Relaxed structures: Sr2H3B5O11

One point defect at a time was put into Sr2H3B5O11: H vacancy (2-fold site); B vacancy (site 1 of 3); B interstitial. The perfect cell has 42 atoms. Its lattice was held, and the atoms relaxed.

Sr2H3B5O11 (C2), relaxed in HSE06:
{"group": "C2", "cell": {"a": 10.254, "b": 8.012, "c": 6.396, "beta": 127.5}, "sites": [["B", "2b", 0, 0.3784, 0.5], ["B", "4c", 0.0741, 0.2128, 0.2546], ["B", "4c", 0.2315, 0.4647, 0.4926], ["H", "2a", 0, 0.7231, 0], ["H", "4c", 0.0123, 0.6892, 0.281], ["O", "2a", 0, 0.1368, 0], ["O", "4c", 0.0513, 0.2858, 0.7337], ["O", "4c", 0.0689, 0.7219, 0.8998], ["O", "4c", 0.1424, 0.4878, 0.5839], ["O", "4c", 0.1468, 0.0712, 0.4494], ["O", "4c", 0.2, 0.3373, 0.3249], ["Sr", "4c", 0.2043, 0.9968, 0.9152]]}

Sr2H3B5O11 (C2), relaxed in PBEsol:
{"group": "C2", "cell": {"a": 10.217, "b": 7.982, "c": 6.364, "beta": 127.54}, "sites": [["B", "2b", 0, 0.382, 0.5], ["B", "4c", 0.0731, 0.213, 0.2544], ["B", "4c", 0.2328, 0.4658, 0.4911], ["H", "2a", 0, 0.721, 0], ["H", "4c", 0.0132, 0.684, 0.2857], ["O", "2a", 0, 0.1336, 0], ["O", "4c", 0.0538, 0.2891, 0.7374], ["O", "4c", 0.0696, 0.7199, 0.898], ["O", "4c", 0.1429, 0.4926, 0.5826], ["O", "4c", 0.144, 0.0719, 0.4524], ["O", "4c", 0.2011, 0.336, 0.3241], ["Sr", "4c", 0.203, 0.9961, 0.9145]]}

Sr2H3B5O11 (C2), relaxed in r2SCAN:
{"group": "C2", "cell": {"a": 10.231, "b": 8.02, "c": 6.384, "beta": 127.74}, "sites": [["B", "2b", 0, 0.38, 0.5], ["B", "4c", 0.0736, 0.2127, 0.2546], ["B", "4c", 0.2326, 0.4649, 0.4922], ["H", "2a", 0, 0.7221, 0], ["H", "4c", 0.0154, 0.6887, 0.2856], ["O", "2a", 0, 0.1352, 0], ["O", "4c", 0.0527, 0.2875, 0.7359], ["O", "4c", 0.0678, 0.7209, 0.8968], ["O", "4c", 0.1434, 0.4895, 0.5837], ["O", "4c", 0.1456, 0.0716, 0.452], ["O", "4c", 0.2012, 0.336, 0.3257], ["Sr", "4c", 0.2034, 0.9962, 0.9141]]}

A neutral H vacancy (2-fold site) in Sr2H3B5O11 (C2), 42-atom cell, spin-polarized, relaxed in HSE06:
41
Lattice="1.2146 -4.0059 5.079 1.2146 4.0059 5.079 -10.2541 0 -0.038" pbc="T T T"
Sr -2.39 -0.027 0.34
O -8.168 -0.114 2
O -0.201 0.557 2.208
B -7.034 -0.982 2.435
B -4.627 -0.278 2.406
B -9.433 -0.293 2.468
O -3.61 0.576 2.715
O -5.903 -0.092 2.859
O 0.489 -1.313 3.359
O -7.416 -1.721 3.624
H -8.06 1.528 3.57
O -2.28 2.286 3.643
B -8.747 -2.307 3.681
B -3.619 1.713 3.706
Sr -1.473 -0.067 4.532
O -7.884 1.773 4.483
O -2.753 -2.216 4.736
O -8.983 -2.921 4.969
O -3.856 1.093 4.993
H 1.077 1.757 5.176
H -4.15 -2.232 5.263
Sr -6.338 0.032 5.393
O 0.121 1.731 5.606
O -5.103 -2.252 5.652
B 1.034 -2.313 6.3
O -0.293 -1.726 6.35
B -4.089 1.704 6.285
O -5.427 2.282 6.335
H 0.218 1.425 6.517
H -5.018 -2.585 6.555
O -8.202 -1.317 6.627
O -3.083 2.717 6.627
O -1.814 -0.118 7.086
O -4.095 0.586 7.284
B -0.69 -0.978 7.529
B 1.72 -0.295 7.511
B -3.07 -0.263 7.582
O -7.514 0.56 7.771
O 0.447 -0.096 7.958
O -3.407 -1.282 8.439
Sr -5.397 -0.089 9.594

A neutral H vacancy (2-fold site) in Sr2H3B5O11 (C2), 42-atom cell, spin-polarized, relaxed in PBEsol:
41
Lattice="1.2114 -3.9908 5.051 1.2114 3.9908 5.051 -10.2166 0 -0.0404" pbc="T T T"
Sr -2.377 -0.048 0.377
O -8.162 -0.071 2.026
O -0.258 0.562 2.237
B -7.022 -0.947 2.449
B -4.608 -0.269 2.409
B -9.435 -0.281 2.49
O -3.571 0.575 2.708
O -5.886 -0.058 2.867
O 0.456 -1.315 3.376
H -8.007 1.473 3.546
O -7.394 -1.689 3.648
B -8.722 -2.297 3.687
B -3.616 1.706 3.705
O -2.281 2.305 3.661
Sr -1.486 -0.056 4.544
O -7.867 1.749 4.474
O -2.796 -2.257 4.604
H -3.824 -2.348 4.742
O -8.964 -2.936 4.967
O -3.859 1.067 4.986
H 1.15 1.739 5.083
Sr -6.283 -0.008 5.404
O -5.033 -2.236 5.538
O 0.117 1.72 5.548
B 1.006 -2.302 6.289
O -0.32 -1.695 6.316
B -4.101 1.701 6.269
O -5.435 2.303 6.305
H -4.858 -2.568 6.446
H 0.221 1.407 6.472
O -8.177 -1.319 6.611
O -3.073 2.697 6.607
O -1.839 -0.088 7.065
O -4.14 0.587 7.276
B -0.708 -0.945 7.508
B 1.711 -0.279 7.486
B -3.101 -0.262 7.559
O -7.467 0.567 7.737
O 0.431 -0.053 7.929
O -3.431 -1.293 8.412
Sr -5.376 -0.074 9.581

A neutral H vacancy (2-fold site) in Sr2H3B5O11 (C2), 42-atom cell, spin-polarized, relaxed in r2SCAN:
41
Lattice="1.2005 -4.0101 5.0508 1.2005 4.0101 5.0508 -10.2306 0 -0.015" pbc="T T T"
Sr -2.373 -0.041 0.355
O -8.167 -0.101 2.009
O -0.231 0.561 2.209
B -7.027 -0.973 2.438
B -4.612 -0.279 2.399
B -9.433 -0.293 2.479
O -3.589 0.578 2.693
O -5.888 -0.082 2.857
O 0.468 -1.325 3.336
H -8.066 1.529 3.544
O -7.404 -1.71 3.633
O -2.279 2.296 3.641
B -8.734 -2.31 3.681
B -3.617 1.711 3.694
Sr -1.479 -0.068 4.514
O -7.884 1.773 4.46
O -2.768 -2.23 4.711
O -8.978 -2.937 4.964
O -3.863 1.078 4.975
H 1.082 1.751 5.131
H -4.131 -2.234 5.251
Sr -6.326 0.02 5.385
O -5.098 -2.253 5.647
O 0.115 1.722 5.582
B 1.009 -2.315 6.265
O -0.316 -1.712 6.308
B -4.102 1.704 6.261
O -5.438 2.297 6.303
H 0.23 1.427 6.498
H -5.013 -2.588 6.553
O -8.192 -1.329 6.614
O -3.085 2.708 6.6
O -1.835 -0.099 7.064
O -4.125 0.589 7.269
B -0.707 -0.967 7.497
B 1.711 -0.296 7.469
B -3.095 -0.261 7.555
O -7.495 0.564 7.735
O 0.439 -0.088 7.922
O -3.43 -1.297 8.398
Sr -5.404 -0.085 9.556

A neutral B vacancy (site 1 of 3) in Sr2H3B5O11 (C2), 42-atom cell, spin-polarized, relaxed in HSE06:
{"group": "C2", "cell": {"a": 10.444, "b": 8.012, "c": 10.254, "beta": 103.66}, "sites": [["B", "2a", 0, 0.6357, 0], ["B", "4c", 0.0013, 0.2169, 0.7389], ["B", "4c", 0.003, 0.7178, 0.235], ["B", "4c", 0.1202, 0.4663, 0.1929], ["B", "4c", 0.1226, 0.963, 0.7006], ["H", "4c", 0.1037, 0.4147, 0.6147], ["H", "4c", 0.1154, 0.9432, 0.1215], ["H", "4c", 0.2339, 0.4671, 0.7335], ["O", "4c", 0.0251, 0.3227, 0.1655], ["O", "4c", 0.0263, 0.8232, 0.6709], ["O", "4c", 0.0414, 0.7441, 0.899], ["O", "4c", 0.0483, 0.2552, 0.3916], ["O", "4c", 0.0841, 0.0877, 0.787], ["O", "4c", 0.0847, 0.5878, 0.2857], ["O", "4c", 0.1166, 0.5422, 0.0646], ["O", "4c", 0.1439, 0.0299, 0.5766], ["O", "4c", 0.1911, 0.4621, 0.6275], ["O", "4c", 0.2061, 0.973, 0.1292], ["O", "4c", 0.2485, 0.3885, 0.246], ["Sr", "4c", 0.2076, 0.7379, 0.5036], ["Sr", "4c", 0.2082, 0.246, 0.0024]]}

A neutral B vacancy (site 1 of 3) in Sr2H3B5O11 (C2), 42-atom cell, spin-polarized, relaxed in PBEsol:
{"group": "C2", "cell": {"a": 10.388, "b": 7.982, "c": 10.217, "beta": 103.71}, "sites": [["B", "2a", 0, 0.6387, 0], ["B", "4c", 0.002, 0.2168, 0.7409], ["B", "4c", 0.0033, 0.7186, 0.237], ["B", "4c", 0.1199, 0.4663, 0.1925], ["B", "4c", 0.1216, 0.9642, 0.6976], ["H", "4c", 0.1015, 0.4113, 0.614], ["H", "4c", 0.1129, 0.9399, 0.1221], ["H", "4c", 0.2354, 0.4664, 0.7369], ["O", "4c", 0.024, 0.3228, 0.1609], ["O", "4c", 0.0244, 0.8238, 0.667], ["O", "4c", 0.0411, 0.7481, 0.8983], ["O", "4c", 0.0473, 0.258, 0.3896], ["O", "4c", 0.0842, 0.5858, 0.2869], ["O", "4c", 0.0848, 0.0857, 0.7896], ["O", "4c", 0.1185, 0.5444, 0.064], ["O", "4c", 0.1448, 0.0326, 0.5759], ["O", "4c", 0.1903, 0.4618, 0.6269], ["O", "4c", 0.2051, 0.972, 0.1289], ["O", "4c", 0.2482, 0.3856, 0.2476], ["Sr", "4c", 0.208, 0.2455, 0.0029], ["Sr", "4c", 0.2087, 0.7384, 0.504]]}

A neutral B vacancy (site 1 of 3) in Sr2H3B5O11 (C2), 42-atom cell, spin-polarized, relaxed in r2SCAN:
{"group": "C2", "cell": {"a": 10.383, "b": 8.02, "c": 10.231, "beta": 103.45}, "sites": [["B", "2a", 0, 0.6372, 0], ["B", "4c", 0.0011, 0.2158, 0.741], ["B", "4c", 0.0031, 0.7179, 0.2363], ["B", "4c", 0.12, 0.4664, 0.1925], ["B", "4c", 0.1219, 0.9637, 0.6996], ["H", "4c", 0.1013, 0.4133, 0.6147], ["H", "4c", 0.1135, 0.9439, 0.1237], ["H", "4c", 0.2332, 0.4666, 0.7333], ["O", "4c", 0.024, 0.3231, 0.1626], ["O", "4c", 0.0248, 0.8237, 0.6686], ["O", "4c", 0.0413, 0.7456, 0.8981], ["O", "4c", 0.0491, 0.2542, 0.3893], ["O", "4c", 0.0837, 0.0857, 0.7891], ["O", "4c", 0.0838, 0.5861, 0.2863], ["O", "4c", 0.1177, 0.5436, 0.0643], ["O", "4c", 0.1443, 0.0324, 0.5768], ["O", "4c", 0.1891, 0.4618, 0.6266], ["O", "4c", 0.205, 0.9729, 0.1299], ["O", "4c", 0.2485, 0.3872, 0.2465], ["Sr", "4c", 0.2069, 0.7386, 0.5041], ["Sr", "4c", 0.2079, 0.246, 0.0028]]}

A neutral B interstitial in Sr2H3B5O11 (C2), 42-atom cell, spin-polarized, relaxed in HSE06:
43
Lattice="1.2146 -4.0059 5.079 1.2146 4.0059 5.079 -10.2541 0 -0.038" pbc="T T T"
Sr -2.419 -0.069 0.484
O -8.321 -0.228 1.852
B -6.429 1.343 1.864
O -0.273 0.583 2.229
B -7.165 -1.001 2.332
B -9.551 -0.326 2.432
O -6.1 0.15 2.61
B -4.611 -0.412 2.693
O -3.643 0.609 2.736
O 0.431 -1.297 3.39
H -2.84 -2.502 3.493
O -7.444 -1.637 3.591
B -8.778 -2.271 3.703
H -8.175 1.481 3.71
B -3.602 1.692 3.738
O -2.272 2.291 3.681
O -2.701 -2.264 4.421
Sr -1.412 0.052 4.649
O -7.97 1.644 4.634
H -3.606 -2.282 4.826
O -8.976 -2.862 5
O -3.819 1.09 5.039
H -8.932 1.721 5.115
Sr -6.17 -0.166 5.366
O -5.033 -2.501 5.662
O 0.065 1.802 5.694
B 1.006 -2.267 6.325
B -4.092 1.703 6.325
O -5.459 2.234 6.323
O -0.315 -1.668 6.379
H 0.158 1.494 6.601
O -8.22 -1.294 6.675
O -3.128 2.701 6.711
O -1.821 -0.066 7.186
O -4.132 0.536 7.297
H -5.768 -1.809 7.585
B -0.684 -0.952 7.591
B -3.092 -0.277 7.63
B 1.71 -0.262 7.552
O -7.519 0.585 7.82
O 0.446 -0.081 8.028
O -3.402 -1.29 8.495
Sr -5.415 -0.095 9.521

A neutral B interstitial in Sr2H3B5O11 (C2), 42-atom cell, spin-polarized, relaxed in PBEsol:
43
Lattice="1.2114 -3.9908 5.051 1.2114 3.9908 5.051 -10.2166 0 -0.0404" pbc="T T T"
Sr -2.402 -0.068 0.466
O -8.28 -0.174 1.867
B -6.392 1.368 1.86
O -0.309 0.576 2.225
B -7.124 -0.97 2.333
B -9.522 -0.316 2.428
O -6.047 0.171 2.62
B -4.569 -0.41 2.676
O -3.578 0.6 2.709
O 0.42 -1.31 3.371
O -4.616 2.685 3.377
H -2.853 -2.529 3.461
O -7.401 -1.621 3.592
B -8.732 -2.272 3.677
H -8.109 1.462 3.69
B -3.576 1.685 3.711
O -2.25 2.311 3.673
O -2.695 -2.284 4.402
Sr -1.44 0.017 4.595
O -7.92 1.643 4.631
H -3.622 -2.305 4.829
O -8.949 -2.89 4.963
O -3.806 1.07 5.006
H 1.229 1.707 5.173
Sr -6.158 -0.141 5.343
O -4.983 -2.471 5.62
O 0.078 1.761 5.656
B 0.994 -2.269 6.283
O -0.325 -1.647 6.319
B -4.08 1.703 6.284
O -5.441 2.262 6.271
O -8.175 -1.309 6.622
H 0.169 1.422 6.572
O -3.094 2.688 6.66
O -1.821 -0.032 7.137
O -4.151 0.543 7.264
H -5.776 -1.77 7.543
B -0.681 -0.924 7.538
B 1.726 -0.261 7.492
B -3.098 -0.269 7.579
O -7.449 0.579 7.749
O 0.455 -0.043 7.96
Sr -5.402 -0.117 9.482

A neutral B interstitial in Sr2H3B5O11 (C2), 42-atom cell, spin-polarized, relaxed in r2SCAN:
43
Lattice="1.2005 -4.0101 5.0508 1.2005 4.0101 5.0508 -10.2306 0 -0.015" pbc="T T T"
Sr -2.411 -0.066 0.482
O -8.318 -0.214 1.87
B -6.405 1.358 1.872
O -0.302 0.581 2.23
B -7.156 -0.99 2.343
B -9.55 -0.331 2.445
O -6.087 0.166 2.631
B -4.585 -0.413 2.704
O -3.616 0.613 2.725
O 0.409 -1.317 3.368
H -2.843 -2.501 3.45
O -7.432 -1.635 3.602
B -8.764 -2.282 3.701
H -8.19 1.465 3.704
B -3.594 1.697 3.729
O -2.265 2.31 3.679
O -2.7 -2.272 4.382
Sr -1.428 0.042 4.619
O -7.97 1.632 4.628
H -3.608 -2.291 4.79
O -8.974 -2.888 4.991
O -3.821 1.088 5.026
H -8.95 1.713 5.131
Sr -6.17 -0.161 5.363
O -5.018 -2.508 5.636
O 0.061 1.797 5.685
B 0.983 -2.277 6.287
O -0.336 -1.663 6.336
B -4.099 1.712 6.305
O -5.465 2.258 6.297
H 0.162 1.49 6.595
O -8.209 -1.313 6.656
O -3.126 2.703 6.688
O -1.841 -0.054 7.149
O -4.157 0.546 7.284
B 1.703 -0.267 7.5
H -5.765 -1.792 7.551
B -0.698 -0.943 7.552
B -3.112 -0.271 7.601
O -7.497 0.585 7.774
O 0.44 -0.071 7.98
O -3.417 -1.297 8.456
Sr -5.433 -0.113 9.487
